Crystal record: ScTi4Tl5 (P4/mmm)

ScTi4Tl5 was derived from ScTi4In5 (P4/mmm) by replacing In by Tl.

We optimised the atoms and lattice with plane-wave PBEsol in VASP, keeping the symmetry. We then ran r2SCAN (GPAW) on the result. For comparison we relaxed it with the machine-learned potential PET-OMat-S.

Computing times, on virtual CPUs of a shared Intel Xeon server
Method | k-points | One run
PBEsol (VASP) | 10×10×2 | not given
r2SCAN (GPAW) | 10×10×2 | 16 min on 8 CPUs
PET-OMat-S | n/a | under 1 s on 1 CPU
One run is the wall time to compute the 10-atom cell from scratch, at fixed geometry with those k-points, plus any analysis of its bands, orbitals and charges, which differs between methods.

The density of states is a broadened average over interpolated bands, and can be 20% or more from the value at the Fermi level itself. The spins were started parallel, and another order may lie lower.

Property | Method and value
Formation energy (eV/atom) | PBEsol gives −0.033, PET-OMat-S gives 0.052
Spin moment per atom (μB) | PBEsol gives 0.05, r2SCAN gives 0.03
Volume per atom (Å³) | PBEsol gives 19.71, PET-OMat-S gives 20.76
Bulk modulus (GPa) | PET-OMat-S gives 79
Density of states at E_F (states/eV per atom) | PBEsol gives 0.81, r2SCAN gives 0.66

It has no band gap in PBEsol, and the states at the Fermi level are mainly Ti d. In GPAW, PBEsol gives a density of states at E_F of 0.94 states/eV per atom. MS0 in the program VASP has no result, as it failed a test of convergence.

At 0 K, PET-OMat-S finds no imaginary vibration in a supercell of 40 atoms.

The crystal is tetragonal (P4/mmm). Its primitive cell in POSCAR format:
ScTi4Tl5
1.0
3.0758 0 0
0 3.0758 0
0 0 20.8329
Sc Ti Tl
1 4 5
Direct
0 0 0
0 0 0.206
0 0 0.794
0 0 0.4017
0 0 0.5983
0.5 0.5 0.5
0.5 0.5 0.1067
0.5 0.5 0.8933
0.5 0.5 0.3038
0.5 0.5 0.6962